Relaxed structures: MgCdSe2

Superlattices of MgCdSe2 and MgCdTe2 were built with (001) interfaces. Each has n planes of Se and then n of Te, and n was varied. Indices refer to the conventional cell of the ordered crystal (C2/m). On the cubic axes of the simpler crystal in which Mg and Cd aren't told apart, (001) is of the type {311}. Each stands free: its atoms and lattice relaxed, so the two kinds of layer share one in-plane lattice. The two pure crystals are given unstrained, in the same structure.

MgCdTeSe (Cm), 2 + 2 superlattice, relaxed in PBEsol (VASP):
{"group": "Cm", "cell": {"a": 13.51, "b": 4.037, "c": 7.14, "beta": 99.9}, "sites": [["Cd", "2a", 0.1374, 0.5, 0.8528], ["Cd", "2a", 0.3735, 0, 0.1251], ["Mg", "2a", 0.1122, 0, 0.4055], ["Mg", "2a", 0.3768, 0.5, 0.6255], ["Se", "2a", 0.2529, 0, 0.7217], ["Se", "2a", 0.4993, 0, 0.5146], ["Te", "2a", 0.0024, 0, 0.0037], ["Te", "2a", 0.2455, 0.5, 0.2512]]}

MgCdTeSe (Cm), 4 + 4 superlattice, relaxed in r2SCAN (VASP):
{"group": "Cm", "cell": {"a": 13.639, "b": 4.115, "c": 14.276, "beta": 100.2}, "sites": [["Cd", "2a", 0.1198, 0.5, 0.4525], ["Cd", "2a", 0.1378, 0.5, 0.9235], ["Cd", "2a", 0.3704, 0, 0.0506], ["Cd", "2a", 0.3714, 0, 0.5723], ["Mg", "2a", 0.121, 0, 0.1855], ["Mg", "2a", 0.1226, 0, 0.6873], ["Mg", "2a", 0.3736, 0.5, 0.7985], ["Mg", "2a", 0.3879, 0.5, 0.3338], ["Se", "2a", 0.0037, 0, 0.5116], ["Se", "2a", 0.2448, 0.5, 0.6336], ["Se", "2a", 0.2484, 0, 0.8568], ["Se", "2a", 0.4962, 0, 0.7454], ["Te", "2a", 0.0017, 0.5, 0.2553], ["Te", "2a", 0.2477, 0.5, 0.1235], ["Te", "2a", 0.2554, 0, 0.3805], ["Te", "2a", 0.4979, 0.5, 0.9894]]}

MgCdTeSe (Cm), 4 + 4 superlattice, relaxed in PBEsol (VASP):
{"group": "Cm", "cell": {"a": 13.527, "b": 4.072, "c": 14.157, "beta": 100.2}, "sites": [["Cd", "2a", 0.117, 0.5, 0.4522], ["Cd", "2a", 0.1395, 0.5, 0.9236], ["Cd", "2a", 0.3707, 0, 0.5724], ["Cd", "2a", 0.3721, 0, 0.0505], ["Mg", "2a", 0.1215, 0, 0.1865], ["Mg", "2a", 0.122, 0, 0.6874], ["Mg", "2a", 0.3747, 0.5, 0.7987], ["Mg", "2a", 0.3848, 0.5, 0.3314], ["Se", "2a", 0.0007, 0, 0.5112], ["Se", "2a", 0.2447, 0.5, 0.6328], ["Se", "2a", 0.2511, 0, 0.8582], ["Se", "2a", 0.4979, 0, 0.746], ["Te", "2a", 0.0002, 0.5, 0.2542], ["Te", "2a", 0.0012, 0, 0.9897], ["Te", "2a", 0.2503, 0.5, 0.1245], ["Te", "2a", 0.2515, 0, 0.3808]]}

MgCdTe2 (C2/m), relaxed in r2SCAN (VASP):
{"group": "C2/m", "cell": {"a": 14.134, "b": 4.252, "c": 7.383, "beta": 99.96}, "sites": [["Cd", "4i", 0.1276, 0.5, 0.876], ["Mg", "4i", 0.1223, 0, 0.3746], ["Te", "2a", 0, 0, 0], ["Te", "2d", 0, 0.5, 0.5], ["Te", "4i", 0.2481, 0.5, 0.2584]]}

MgCdTe2 (C2/m), relaxed in PBEsol (VASP):
{"group": "C2/m", "cell": {"a": 14.014, "b": 4.202, "c": 7.312, "beta": 99.9}, "sites": [["Cd", "4i", 0.1273, 0.5, 0.8758], ["Mg", "4i", 0.1223, 0, 0.3745], ["Te", "2a", 0, 0, 0], ["Te", "2d", 0, 0.5, 0.5], ["Te", "4i", 0.2491, 0.5, 0.2578]]}
